Relaxed structures from a DFT study of Ru on Zr's site in ZrO2 (P21/c)

They can include metastable forms and reference structures, such as a clean host or a free molecule. Learned potentials proposed many of the starting structures, and made any amorphous part.

A periodic cell (O96RuZr47, charge -3, atomic moments summing to 1 μB), relaxed in r2SCAN:
144
Lattice="-4.2916 10.4506 -5.2504 -4.2916 -10.4506 -5.2504 -6.8758 0 10.5295" pbc="T T T"
Ru -7.469 0.395 -8.413
O -8.74 -1.368 -7.747
O -6.953 -4.418 -7.05
Zr -10.276 -0.214 -6.779
Zr -8.091 -2.836 -6.37
Zr -8.115 2.369 -6.304
O -6.264 -1.924 -6.163
O -7.269 0.531 -6.106
O -6.328 3.378 -6.112
O -4.66 -9.076 -5.507
O -4.522 -3.982 -5.36
O -4.539 6.465 -5.366
O -9.757 1.281 -5.308
O -4.546 1.279 -5.35
O -9.208 -1.29 -5.136
O -7.364 -3.47 -4.413
O -7.365 7.016 -4.409
Zr -5.547 -7.678 -4.154
Zr -5.6 -2.407 -4.167
Zr -5.562 8.122 -4.171
Zr -10.762 -2.391 -4.147
O -7.511 2.032 -4.141
Zr -5.639 2.822 -4.121
Zr -8.471 0.251 -3.8
Zr -8.517 -5.023 -3.723
Zr -3.382 -5.017 -3.729
Zr -3.4 0.202 -3.737
Zr -3.388 5.446 -3.737
Zr -8.519 5.465 -3.729
O -6.762 -0.839 -3.494
O -6.726 4.487 -3.499
O -6.792 -6.114 -3.448
O -11.94 -0.866 -3.448
O -5.02 -9.071 -2.655
O -10.111 -3.891 -2.734
O -4.956 -3.88 -2.742
O -10.117 1.343 -2.715
O -4.982 1.336 -2.737
O -4.949 6.584 -2.741
O -4.452 -6.558 -2.53
O -9.612 -1.35 -2.522
O -4.488 -1.352 -2.497
O -9.628 3.889 -2.505
O -4.483 3.862 -2.51
O -7.787 -4.373 -1.799
O -2.643 -4.384 -1.771
O -12.929 0.843 -1.796
O -7.815 0.797 -1.77
O -2.662 0.857 -1.815
O -7.797 6.077 -1.781
Zr -6.038 -5.46 -1.541
Zr -11.187 -0.225 -1.518
Zr -6.057 -0.224 -1.516
Zr -6.042 5.021 -1.531
Zr -8.977 -2.84 -1.101
Zr -3.811 -2.827 -1.083
Zr -8.967 2.374 -1.108
Zr -3.8 2.383 -1.093
Zr -8.96 7.624 -1.085
O -7.217 3.455 -0.859
O -7.235 -6.964 -0.807
O -12.352 -1.784 -0.839
O -7.22 -1.781 -0.836
O -2.15 -1.694 -0.813
O -2.105 3.502 -0.816
O -7.233 8.702 -0.817
O -10.544 -3.966 -0.098
O -5.396 -3.958 -0.107
O -10.543 1.26 -0.092
O -5.39 1.262 -0.11
O -10.548 6.492 -0.095
O -5.386 6.481 -0.114
O -10.064 -6.496 0.133
O -4.915 -6.472 0.103
O -10.038 -1.274 0.115
O -4.924 -1.263 0.13
O -10.06 3.95 0.126
O -4.916 3.953 0.12
O -8.227 -8.684 0.844
O -8.222 -3.486 0.832
O -8.22 1.74 0.825
O -3.066 1.747 0.834
O -8.223 6.966 0.839
O -13.391 -3.452 0.868
O -13.406 1.79 0.865
Zr -6.47 -7.621 1.124
Zr -6.488 -2.399 1.109
Zr -11.652 -2.345 1.136
Zr -11.688 2.804 1.123
Zr -6.489 2.822 1.099
Zr -4.225 0.218 1.539
Zr -9.415 5.436 1.547
Zr -9.414 -5.005 1.554
Zr -9.436 0.209 1.56
O -7.671 -6.086 1.827
O -7.666 -0.864 1.804
O -2.497 -0.859 1.824
O -12.718 -0.767 1.751
O -12.792 4.4 1.82
O -7.665 4.355 1.799
O -10.99 -3.88 2.536
O -5.819 -3.874 2.524
O -5.816 1.343 2.509
O -10.987 6.576 2.541
O -10.984 1.354 2.557
O -5.341 -1.347 2.746
O -5.345 3.873 2.749
O -10.465 9.107 2.708
O -10.499 -6.592 2.764
O -10.462 -1.342 2.764
O -10.492 3.879 2.771
O -8.66 -4.348 3.474
O -8.637 0.879 3.453
O -3.499 0.852 3.469
O -8.665 6.064 3.471
Zr -6.927 -5.454 3.75
Zr -6.915 -0.221 3.727
Zr -12.308 -0.146 3.695
Zr -6.93 5.005 3.742
Zr -12.067 -5.465 3.754
Zr -12.062 4.992 3.763
Zr -9.845 -8.123 4.21
Zr -9.869 -2.798 4.166
Zr -9.855 2.375 4.181
Zr -4.662 2.388 4.155
Zr -9.851 7.66 4.18
O -8.099 -6.982 4.446
O -8.096 -1.742 4.442
O -8.096 3.465 4.444
O -6.243 1.264 5.13
O -10.982 9.102 5.249
O -10.911 -6.486 5.384
O -10.91 -1.287 5.428
O -5.768 -1.267 5.358
O -10.915 3.954 5.395
O -9.089 -3.464 6.109
O -9.074 1.727 6.09
Zr -7.353 -2.389 6.367
Zr -7.339 2.821 6.368
Zr -5.097 0.213 6.776
O -8.525 -0.87 7.08
O -8.522 4.351 7.063
O -6.662 1.321 7.74
Zr -7.749 -0.21 9.018

A periodic cell (O96RuZr47, charge -1, atomic moments summing to 1 μB), relaxed in r2SCAN:
144
Lattice="-4.2916 10.4506 -5.2504 -4.2916 -10.4506 -5.2504 -6.8758 0 10.5295" pbc="T T T"
Ru -7.636 0.143 -8.775
O -8.744 -1.36 -7.749
O -6.923 -4.346 -7.061
O -6.903 0.896 -7.058
Zr -10.329 -0.21 -6.78
Zr -8.119 2.399 -6.368
Zr -8.103 -2.833 -6.346
O -6.376 -1.729 -6.058
O -6.378 3.491 -6.068
O -4.658 -9.068 -5.48
O -4.536 -3.946 -5.366
O -9.686 1.276 -5.355
O -4.533 1.273 -5.369
O -4.53 6.509 -5.367
O -9.2 -1.264 -5.127
O -7.352 -3.48 -4.42
O -7.357 1.738 -4.442
O -7.345 6.976 -4.428
Zr -5.593 -7.657 -4.155
Zr -5.63 2.835 -4.15
Zr -5.586 8.109 -4.154
Zr -10.776 -2.395 -4.142
Zr -5.622 -2.387 -4.143
Zr -8.529 -5.011 -3.715
Zr -3.392 -5 -3.728
Zr -8.545 0.225 -3.717
Zr -3.386 0.224 -3.722
Zr -8.534 5.461 -3.723
Zr -3.389 5.454 -3.728
O -6.805 -6.098 -3.435
O -11.952 -0.873 -3.434
O -6.811 -0.866 -3.435
O -6.812 4.356 -3.438
O -4.986 -9.125 -2.728
O -10.115 -3.881 -2.726
O -4.962 -3.876 -2.734
O -4.976 1.349 -2.741
O -10.117 1.351 -2.726
O -4.961 6.578 -2.736
O -4.475 -6.568 -2.509
O -9.632 -1.345 -2.497
O -4.484 -1.34 -2.504
O -9.634 3.884 -2.494
O -4.486 3.889 -2.51
O -7.788 -4.354 -1.794
O -2.635 -4.347 -1.803
O -12.935 0.862 -1.806
O -7.793 0.876 -1.796
O -2.659 0.874 -1.811
O -7.789 6.096 -1.798
Zr -6.054 -5.443 -1.524
Zr -11.212 -0.22 -1.504
Zr -6.06 -0.214 -1.515
Zr -6.055 5.012 -1.519
Zr -8.975 -2.832 -1.086
Zr -3.807 -2.824 -1.086
Zr -8.98 2.401 -1.081
Zr -3.82 2.401 -1.095
Zr -8.971 7.617 -1.085
O -7.239 -6.961 -0.805
O -12.373 -1.759 -0.807
O -7.24 -1.742 -0.807
O -2.088 -1.721 -0.811
O -7.245 3.491 -0.806
O -2.121 3.521 -0.81
O -7.236 8.705 -0.809
O -10.544 -3.964 -0.097
O -5.39 -3.951 -0.105
O -10.542 1.262 -0.097
O -5.404 1.272 -0.109
O -10.551 6.491 -0.095
O -5.387 6.493 -0.108
O -10.064 -6.493 0.133
O -4.909 -6.486 0.119
O -10.053 -1.268 0.134
O -4.915 -1.262 0.125
O -10.079 3.949 0.139
O -4.921 3.964 0.125
O -8.212 -8.703 0.825
O -13.378 -3.478 0.843
O -8.22 -3.488 0.837
O -8.217 1.742 0.833
O -3.084 1.75 0.827
O -8.221 6.961 0.834
O -13.411 1.697 0.857
Zr -6.482 -7.611 1.113
Zr -11.643 -2.391 1.122
Zr -6.487 -2.395 1.115
Zr -11.711 2.788 1.129
Zr -6.488 2.837 1.112
Zr -9.402 0.221 1.539
Zr -4.248 0.225 1.534
Zr -9.421 5.439 1.546
Zr -9.409 -5.013 1.55
O -7.672 -6.1 1.833
O -12.792 -0.881 1.834
O -7.667 -0.868 1.82
O -2.525 -0.874 1.826
O -12.828 4.369 1.839
O -7.678 4.355 1.824
O -10.974 -3.882 2.538
O -5.826 -3.88 2.525
O -10.969 1.335 2.541
O -5.826 1.348 2.519
O -10.984 6.579 2.535
O -10.504 -6.58 2.767
O -10.481 -1.346 2.767
O -5.344 -1.347 2.753
O -10.508 3.878 2.771
O -5.346 3.883 2.752
O -10.489 9.112 2.752
O -8.652 -4.361 3.472
O -8.647 0.873 3.464
O -3.5 0.87 3.458
O -8.662 6.098 3.468
Zr -12.049 -0.226 3.748
Zr -6.915 -0.218 3.74
Zr -6.926 5.013 3.742
Zr -12.07 -5.451 3.759
Zr -6.923 -5.46 3.76
Zr -12.069 5.014 3.756
Zr -9.854 -8.107 4.208
Zr -9.831 -2.835 4.174
Zr -9.833 2.399 4.172
Zr -4.679 2.396 4.159
Zr -9.841 7.65 4.181
O -8.118 -6.976 4.472
O -8.098 -1.741 4.45
O -8.099 3.484 4.451
O -6.25 1.269 5.141
O -10.927 -6.471 5.397
O -10.919 -1.267 5.393
O -5.772 -1.269 5.378
O -10.929 3.964 5.395
O -10.921 9.237 5.386
O -9.083 -3.476 6.096
O -9.082 1.749 6.094
Zr -7.35 -2.382 6.379
Zr -7.343 2.832 6.376
Zr -5.101 0.22 6.782
O -8.532 -0.863 7.08
O -8.531 4.356 7.081
O -6.672 1.33 7.752
Zr -7.763 -0.187 9.024

A periodic cell (O96RuZr47, charge +1, atomic moments summing to 2.8 μB), relaxed in r2SCAN:
144
Lattice="-4.2916 10.4506 -5.2504 -4.2916 -10.4506 -5.2504 -6.8758 0 10.5295" pbc="T T T"
Ru -7.587 0.133 -8.766
O -9.164 1.278 -8.068
O -8.677 -1.293 -7.754
O -6.921 -4.331 -7.062
O -6.925 0.838 -7.071
Zr -10.363 -0.219 -6.761
Zr -8.091 -2.833 -6.319
Zr -8.128 2.431 -6.349
O -6.365 -1.721 -6.053
O -6.379 3.471 -6.075
O -4.676 -9.019 -5.527
O -4.537 -3.944 -5.362
O -9.686 1.285 -5.39
O -4.538 1.27 -5.358
O -4.522 6.546 -5.356
O -9.206 -1.26 -5.132
O -7.352 1.733 -4.456
O -7.35 -3.478 -4.42
O -7.34 6.989 -4.416
Zr -5.615 -7.634 -4.181
Zr -10.78 -2.395 -4.132
Zr -5.618 -2.392 -4.128
Zr -5.634 2.846 -4.138
Zr -5.604 8.104 -4.143
Zr -8.538 -5.013 -3.711
Zr -3.399 -5.005 -3.723
Zr -8.538 0.221 -3.72
Zr -3.386 0.233 -3.708
Zr -8.546 5.464 -3.709
Zr -3.397 5.462 -3.717
O -6.811 -6.093 -3.432
O -11.967 -0.877 -3.418
O -6.806 -0.866 -3.431
O -6.818 4.364 -3.437
O -10.12 -3.879 -2.718
O -4.955 -3.878 -2.725
O -10.117 1.345 -2.736
O -4.98 1.363 -2.734
O -4.963 6.621 -2.718
O -4.503 -6.586 -2.509
O -9.632 -1.341 -2.499
O -4.476 -1.338 -2.497
O -9.644 3.884 -2.486
O -4.492 3.909 -2.504
O -2.634 -4.353 -1.795
O -7.791 -4.347 -1.792
O -12.949 0.877 -1.79
O -7.792 0.878 -1.8
O -2.665 0.884 -1.81
O -7.795 6.107 -1.795
Zr -6.066 -5.436 -1.519
Zr -11.214 -0.211 -1.51
Zr -6.057 -0.212 -1.509
Zr -6.066 5.021 -1.508
Zr -8.968 -2.822 -1.087
Zr -3.8 -2.817 -1.08
Zr -8.979 2.394 -1.086
Zr -3.837 2.415 -1.091
Zr -8.989 7.617 -1.079
O -7.249 -6.948 -0.791
O -12.386 -1.734 -0.779
O -7.237 -1.738 -0.799
O -2.034 -1.731 -0.804
O -7.256 3.496 -0.802
O -2.136 3.542 -0.804
O -7.245 8.715 -0.801
O -10.56 -3.945 -0.088
O -5.38 -3.948 -0.098
O -10.567 1.268 -0.089
O -5.406 1.276 -0.101
O -10.556 6.48 -0.09
O -5.388 6.497 -0.095
O -10.072 -6.482 0.127
O -4.906 -6.491 0.122
O -10.062 -1.267 0.136
O -4.904 -1.262 0.132
O -4.931 3.962 0.128
O -10.1 3.938 0.155
O -8.216 -8.715 0.823
O -8.222 -3.49 0.84
O -8.231 1.743 0.835
O -3.075 1.745 0.821
O -8.225 6.966 0.836
O -13.377 -3.454 0.856
O -13.502 1.572 0.898
Zr -6.491 -7.617 1.115
Zr -11.616 -2.435 1.102
Zr -6.487 -2.394 1.121
Zr -11.666 2.812 1.146
Zr -6.497 2.837 1.117
Zr -9.398 -5.015 1.548
Zr -9.403 0.219 1.537
Zr -4.253 0.228 1.535
Zr -9.416 5.449 1.544
O -12.873 -0.876 1.85
O -7.68 -0.873 1.829
O -2.507 -0.87 1.843
O -7.685 4.359 1.83
O -7.689 -6.124 1.858
O -12.858 4.311 1.862
O -10.969 -3.891 2.535
O -5.842 -3.884 2.536
O -11.011 1.324 2.538
O -5.823 1.344 2.523
O -10.988 6.567 2.541
O -10.515 -6.582 2.758
O -10.534 -1.356 2.756
O -5.35 -1.341 2.762
O -10.515 3.87 2.759
O -5.352 3.886 2.753
O -10.507 9.113 2.795
O -3.478 0.896 3.446
O -8.663 -4.38 3.483
O -8.676 0.865 3.466
O -8.664 6.116 3.47
Zr -6.927 -0.218 3.748
Zr -6.924 5.016 3.736
Zr -6.94 -5.474 3.772
Zr -12.077 -5.44 3.757
Zr -12.001 -0.235 3.808
Zr -12.07 5.022 3.762
Zr -9.896 -8.083 4.152
Zr -9.825 -2.847 4.182
Zr -9.836 2.404 4.175
Zr -4.685 2.402 4.161
Zr -9.825 7.642 4.178
O -8.11 3.491 4.445
O -8.149 -7.004 4.524
O -8.108 -1.747 4.459
O -6.258 1.275 5.137
O -10.928 -6.47 5.392
O -10.907 -1.267 5.405
O -5.787 -1.271 5.394
O -10.944 3.981 5.393
O -10.886 9.382 5.491
O -9.081 -3.494 6.102
O -9.095 1.762 6.093
Zr -7.358 -2.385 6.394
Zr -7.358 2.843 6.363
Zr -5.109 0.219 6.785
O -8.533 -0.856 7.086
O -8.541 4.373 7.077
O -6.68 1.338 7.734
Zr -7.781 -0.155 9.016

A periodic cell (O96RuZr47, charge +3, atomic moments summing to 1 μB), relaxed in r2SCAN:
144
Lattice="-4.2916 10.4506 -5.2504 -4.2916 -10.4506 -5.2504 -6.8758 0 10.5295" pbc="T T T"
Ru -7.69 0.253 -8.944
O -9.181 1.292 -8.057
O -8.73 -1.262 -7.786
O -7 0.848 -7.17
O -6.944 -4.349 -7.032
Zr -10.372 -0.221 -6.749
Zr -8.111 -2.811 -6.328
Zr -8.135 2.446 -6.323
O -6.39 -1.706 -6.076
O -6.387 3.469 -6.063
O -4.55 -3.953 -5.352
O -9.697 1.291 -5.384
O -4.562 1.269 -5.357
O -4.496 -9.226 -5.257
O -4.531 6.541 -5.342
O -9.219 -1.261 -5.13
O -7.343 1.708 -4.468
O -7.366 -3.466 -4.422
O -7.361 6.987 -4.395
Zr -5.667 -7.583 -4.144
Zr -10.791 -2.387 -4.118
Zr -5.63 -2.391 -4.125
Zr -5.638 2.845 -4.126
Zr -5.635 8.079 -4.111
Zr -8.57 -4.99 -3.708
Zr -3.404 -5.004 -3.711
Zr -8.549 0.217 -3.716
Zr -3.404 0.225 -3.708
Zr -8.56 5.456 -3.693
Zr -3.413 5.456 -3.699
O -6.831 -6.074 -3.428
O -11.991 -0.866 -3.406
O -6.816 -0.871 -3.421
O -6.829 4.356 -3.42
O -10.137 -3.87 -2.702
O -4.969 -3.875 -2.716
O -10.123 1.346 -2.727
O -4.97 1.359 -2.718
O -4.975 6.619 -2.701
O -4.53 -6.586 -2.493
O -9.648 -1.331 -2.494
O -4.482 -1.338 -2.486
O -9.656 3.89 -2.479
O -4.495 3.905 -2.49
O -2.648 -4.356 -1.784
O -7.804 -4.33 -1.787
O -12.961 0.892 -1.76
O -7.791 0.893 -1.801
O -2.643 0.878 -1.783
O -7.804 6.114 -1.779
Zr -6.08 -5.419 -1.497
Zr -11.219 -0.197 -1.5
Zr -6.063 -0.21 -1.501
Zr -6.071 5.025 -1.492
Zr -8.986 -2.807 -1.075
Zr -3.824 -2.822 -1.072
Zr -8.983 2.403 -1.083
Zr -3.846 2.405 -1.085
Zr -9.004 7.63 -1.071
O -7.266 -6.938 -0.78
O -2.032 -1.754 -0.787
O -12.404 -1.725 -0.771
O -7.257 -1.72 -0.783
O -7.261 3.503 -0.784
O -2.076 3.465 -0.81
O -7.263 8.73 -0.787
O -10.584 -3.922 -0.068
O -5.394 -3.945 -0.086
O -10.575 1.285 -0.08
O -5.408 1.279 -0.085
O -10.567 6.498 -0.08
O -5.408 6.508 -0.083
O -10.088 -6.472 0.142
O -4.919 -6.49 0.136
O -10.084 -1.254 0.144
O -4.917 -1.262 0.141
O -4.925 3.964 0.136
O -10.095 3.96 0.158
O -8.236 -8.713 0.846
O -8.231 -3.485 0.842
O -8.239 1.745 0.845
O -3.072 1.741 0.834
O -8.236 6.978 0.848
O -13.39 -3.454 0.874
O -13.468 1.631 0.906
Zr -6.506 -7.615 1.128
Zr -11.647 -2.427 1.099
Zr -6.499 -2.388 1.134
Zr -6.499 2.839 1.133
Zr -11.612 2.851 1.164
Zr -9.419 0.227 1.548
Zr -9.415 -4.999 1.558
Zr -4.276 0.228 1.552
Zr -9.415 5.459 1.552
O -7.709 -0.878 1.849
O -2.539 -0.872 1.849
O -13.031 -0.801 1.782
O -7.689 4.362 1.843
O -7.702 -6.113 1.863
O -12.865 4.306 1.868
O -10.988 -3.876 2.544
O -5.851 -3.878 2.548
O -11.031 1.343 2.544
O -10.998 6.564 2.548
O -5.843 1.349 2.55
O -10.639 -1.33 2.743
O -10.514 -6.568 2.772
O -5.369 -1.329 2.775
O -10.51 3.883 2.77
O -5.358 3.893 2.765
O -10.522 9.108 2.811
O -8.675 -4.359 3.486
O -8.699 0.866 3.478
O -3.481 0.917 3.453
O -8.664 6.115 3.481
Zr -12.086 -5.427 3.761
Zr -6.944 -5.443 3.768
Zr -12.068 -0.194 3.795
Zr -6.945 -0.209 3.77
Zr -12.081 5.026 3.774
Zr -6.924 5.015 3.756
Zr -9.865 -8.032 4.162
Zr -9.858 -2.83 4.187
Zr -9.846 2.408 4.194
Zr -4.707 2.409 4.183
Zr -9.827 7.616 4.182
O -8.143 -6.992 4.521
O -8.139 -1.735 4.466
O -8.121 3.493 4.462
O -6.282 1.28 5.184
O -10.937 -6.502 5.408
O -10.939 -1.258 5.4
O -5.807 -1.262 5.412
O -10.956 3.98 5.405
O -10.866 9.317 5.498
O -9.1 -3.493 6.102
O -9.112 1.762 6.112
Zr -7.372 -2.397 6.392
Zr -7.374 2.845 6.384
Zr -5.136 0.224 6.818
O -8.547 -0.865 7.102
O -8.548 4.381 7.089
O -6.723 1.36 7.831
Zr -7.805 -0.208 9.005

A periodic cell (O48RuZr23, charge +4), relaxed in HSE06:
72
Lattice="6.0144 -5.2253 -5.2696 6.0144 5.2253 -5.2696 3.4302 0 10.5104" pbc="T T T"
O 8.613 0.924 -7.145
Zr 10.217 -0.325 -6.771
Zr 7.419 2.334 -6.42
O 9.035 -1.778 -5.977
O 10.918 1.291 -5.464
O 11.387 -1.279 -5.15
O 6.221 -1.249 -5.186
O 6.288 4.217 -4.867
O 8.116 1.747 -4.463
O 7.952 -3.638 -4.336
Zr 9.887 2.721 -4.253
Zr 9.934 -2.374 -4.117
Ru 6.907 -4.943 -3.756
Zr 12.106 0.217 -3.786
Zr 6.928 0.202 -3.742
O 8.623 -0.961 -3.437
O 5.484 -4.037 -2.965
O 10.525 1.298 -2.815
O 5.361 1.315 -2.743
O 5.76 -1.419 -2.551
O 11.008 -1.365 -2.537
O 5.83 3.901 -2.501
O 7.532 -4.442 -1.924
O 7.69 0.854 -1.863
O 12.847 0.944 -1.913
O 2.511 0.923 -1.794
Zr 9.417 -0.222 -1.562
Zr 14.489 -0.183 -1.608
Zr 4.221 -0.204 -1.53
Zr 6.506 -2.749 -1.09
Zr 6.533 2.36 -1.111
O 8.223 -1.753 -0.834
O 8.213 3.501 -0.836
O 3.025 -1.679 -0.731
O 10.083 1.275 -0.171
O 4.897 1.262 -0.098
O 5.409 -1.289 0.094
O 10.537 -1.273 0.086
O 7.284 -3.548 0.703
O 12.435 1.679 0.713
O 7.248 1.709 0.771
Zr 8.961 -2.376 1.078
Zr 8.963 2.805 1.09
Zr 6.044 0.223 1.513
Zr 11.222 0.207 1.466
O 7.734 -0.916 1.829
O 2.322 -0.74 1.785
O 7.78 4.324 1.818
O 12.888 -0.968 1.895
O 9.618 -3.86 2.495
O 4.416 1.319 2.517
O 9.679 1.317 2.46
O 4.75 -1.35 2.692
O 10.095 -1.327 2.711
O 10.077 3.882 2.837
O 6.799 0.915 3.392
Zr 8.522 -0.176 3.69
Zr 3.398 -0.199 3.809
Zr 5.59 -2.832 4.127
Zr 10.737 -2.772 4.053
Zr 5.654 2.402 4.176
O 7.301 -1.679 4.446
O 7.436 3.513 4.518
O 9.284 -3.952 5.138
O 4.071 1.262 5.139
O 9.251 1.342 5.111
O 4.506 -1.273 5.402
O 6.38 1.713 6.07
Zr 8.035 -2.324 6.268
Zr 8.057 2.777 6.405
Zr 5.173 0.21 6.819
O 6.864 -0.903 7.113

A periodic cell (O48RuZr23, charge +3, net moment 1 μB), relaxed in HSE06:
72
Lattice="6.0144 -5.2253 -5.2696 6.0144 5.2253 -5.2696 3.4302 0 10.5104" pbc="T T T"
O 8.594 0.928 -7.132
Zr 10.236 -0.274 -6.791
Zr 7.402 2.366 -6.388
O 9.047 -1.759 -6.002
O 10.924 1.299 -5.441
O 6.231 -1.268 -5.161
O 11.395 -1.268 -5.153
O 6.328 4.127 -4.968
O 8.142 1.707 -4.473
O 7.993 -3.635 -4.404
Zr 9.866 2.744 -4.237
Zr 9.921 -2.369 -4.132
Zr 12.117 0.217 -3.766
Ru 6.935 -4.936 -3.75
Zr 6.926 0.21 -3.736
O 8.619 -0.966 -3.43
O 5.467 -3.968 -2.871
O 10.539 1.311 -2.8
O 5.371 1.357 -2.742
O 5.774 -1.369 -2.529
O 11.002 -1.359 -2.534
O 5.842 3.948 -2.528
O 7.584 -4.41 -1.978
O 7.7 0.876 -1.86
O 12.867 0.927 -1.885
O 2.518 0.92 -1.793
Zr 9.414 -0.226 -1.557
Zr 14.534 -0.206 -1.567
Zr 4.235 -0.193 -1.524
Zr 6.489 -2.771 -1.112
Zr 6.528 2.389 -1.118
O 8.217 -1.752 -0.832
O 3.062 -1.705 -0.763
O 8.215 3.524 -0.835
O 10.086 1.275 -0.162
O 4.911 1.276 -0.105
O 5.41 -1.282 0.104
O 10.532 -1.272 0.095
O 7.288 -3.554 0.701
O 12.422 1.701 0.738
O 7.256 1.721 0.766
Zr 8.96 -2.383 1.08
Zr 8.977 2.82 1.091
Zr 6.061 0.229 1.511
Zr 11.216 0.218 1.489
O 7.744 -0.915 1.828
O 2.334 -0.806 1.756
O 7.791 4.321 1.835
O 12.895 -0.938 1.873
O 9.629 -3.858 2.519
O 4.449 1.332 2.512
O 9.666 1.334 2.475
O 4.778 -1.342 2.698
O 10.1 -1.326 2.728
O 10.098 3.886 2.803
O 6.807 0.9 3.403
Zr 8.531 -0.186 3.705
Zr 3.407 -0.198 3.78
Zr 5.615 -2.836 4.137
Zr 10.752 -2.781 4.088
Zr 5.659 2.399 4.179
O 7.332 -1.703 4.453
O 7.422 3.504 4.495
O 4.067 1.262 5.137
O 9.248 1.319 5.123
O 9.278 -3.995 5.214
O 4.52 -1.263 5.388
O 6.393 1.73 6.07
Zr 8.058 -2.348 6.315
Zr 8.104 2.835 6.391
Zr 5.192 0.227 6.808
O 6.886 -0.884 7.104

A periodic cell (O48RuZr23, charge +2, net moment 2 μB), relaxed in HSE06:
72
Lattice="6.0144 -5.2253 -5.2696 6.0144 5.2253 -5.2696 3.4302 0 10.5104" pbc="T T T"
O 8.577 0.911 -7.111
Zr 10.244 -0.249 -6.795
Zr 7.338 -2.827 -6.375
Zr 7.381 2.387 -6.38
O 9.048 -1.759 -6.023
O 10.92 1.299 -5.429
O 11.382 -1.271 -5.162
O 6.232 -1.273 -5.144
O 6.308 4.075 -5.066
O 8.126 1.723 -4.471
O 8.036 -3.623 -4.426
Zr 9.835 2.79 -4.218
Zr 9.858 -2.397 -4.141
Zr 12.097 0.215 -3.762
Zr 6.925 0.221 -3.735
O 8.622 -0.931 -3.436
O 5.436 -3.939 -2.827
O 10.528 1.327 -2.795
O 5.366 1.382 -2.744
O 5.879 3.972 -2.558
O 10.98 -1.358 -2.535
O 5.782 -1.346 -2.515
O 7.626 -4.349 -1.983
O 7.693 0.886 -1.851
O 12.858 0.904 -1.87
O 2.526 0.91 -1.824
Zr 9.407 -0.225 -1.552
Zr 14.549 -0.225 -1.563
Zr 4.236 -0.194 -1.523
Zr 6.487 -2.787 -1.112
Zr 6.521 2.397 -1.112
O 3.066 -1.715 -0.788
O 8.21 -1.737 -0.818
O 8.21 3.532 -0.829
O 10.084 1.272 -0.156
O 4.921 1.278 -0.114
O 5.396 -1.275 0.114
O 10.533 -1.273 0.103
O 7.281 -3.551 0.715
O 7.262 1.72 0.766
O 12.412 1.711 0.761
Zr 8.963 -2.387 1.089
Zr 8.982 2.828 1.085
Zr 6.062 0.229 1.512
Zr 11.217 0.214 1.502
Ru 0.896 0.241 1.556
O 7.751 -0.914 1.829
O 2.404 -0.805 1.761
O 7.78 4.316 1.83
O 12.917 -0.922 1.857
O 9.627 -3.872 2.532
O 4.467 1.332 2.509
O 9.661 1.333 2.481
O 4.812 -1.34 2.712
O 10.105 -1.342 2.741
O 10.103 3.879 2.76
O 6.811 0.886 3.409
Zr 8.54 -0.209 3.713
Zr 3.394 -0.195 3.752
Zr 5.622 -2.84 4.142
Zr 5.648 2.393 4.166
O 7.348 -1.731 4.45
O 7.398 3.492 4.468
O 4.057 1.264 5.134
O 9.236 1.301 5.121
O 9.267 -4.02 5.249
O 4.526 -1.262 5.373
O 6.395 1.734 6.056
Zr 8.077 -2.362 6.338
Zr 8.118 2.851 6.361
Zr 5.2 0.23 6.796
O 6.902 -0.878 7.089

A periodic cell (O48RuZr23, charge +1, net moment 3 μB), relaxed in HSE06:
72
Lattice="6.0144 -5.2253 -5.2696 6.0144 5.2253 -5.2696 3.4302 0 10.5104" pbc="T T T"
O 8.557 0.905 -7.097
Zr 10.223 -0.259 -6.782
Zr 7.372 2.407 -6.379
O 9.024 -1.767 -6.004
O 10.919 1.276 -5.438
O 11.356 -1.294 -5.151
O 6.23 -1.216 -5.155
O 6.28 4.177 -5.027
O 8.115 1.733 -4.466
O 7.953 -3.685 -4.401
Zr 9.802 -2.425 -4.151
Zr 9.847 2.785 -4.203
Zr 12.082 0.201 -3.77
Zr 6.913 0.233 -3.74
O 8.606 -0.934 -3.436
O 5.448 -3.96 -2.852
O 10.494 1.313 -2.801
O 5.365 1.383 -2.749
O 5.796 -1.356 -2.523
O 10.958 -1.37 -2.539
O 5.907 3.936 -2.5
O 7.68 -4.389 -1.863
O 12.809 0.896 -1.891
O 2.523 0.901 -1.833
O 7.684 0.871 -1.838
Zr 9.404 -0.228 -1.552
Zr 4.228 -0.213 -1.544
Zr 14.557 -0.152 -1.547
Zr 6.473 -2.802 -1.127
Zr 6.518 2.375 -1.088
O 8.211 -1.755 -0.836
O 3.062 -1.719 -0.782
O 8.22 3.508 -0.804
O 4.914 1.256 -0.117
O 10.076 1.266 -0.149
O 5.398 -1.292 0.104
O 10.534 -1.268 0.101
O 7.253 -3.529 0.735
O 7.255 1.715 0.782
O 12.409 1.704 0.766
Zr 8.958 -2.394 1.07
Zr 8.97 2.841 1.107
Zr 6.056 0.218 1.51
Zr 11.208 0.219 1.506
O 2.556 -0.894 1.841
O 7.759 -0.904 1.818
Ru 1.001 0.125 1.756
O 7.77 4.331 1.821
O 12.92 -0.923 1.875
O 9.662 -3.889 2.427
O 4.462 1.31 2.496
O 9.661 1.338 2.482
O 4.9 -1.361 2.729
O 10.084 -1.347 2.733
O 10.097 3.887 2.774
O 6.821 0.916 3.39
Zr 8.529 -0.203 3.715
Zr 3.456 -0.239 3.778
Zr 10.713 -2.854 4.112
Zr 5.632 -2.849 4.151
Zr 5.663 2.407 4.154
O 7.285 -1.656 4.459
O 7.392 3.534 4.473
O 9.056 -3.765 4.925
O 4.093 1.267 5.107
O 9.226 1.342 5.114
O 4.524 -1.27 5.391
O 6.423 1.742 6.038
Zr 8.127 -2.408 6.3
Zr 8.137 2.881 6.345
Zr 5.239 0.231 6.774
O 6.916 -0.895 7.089
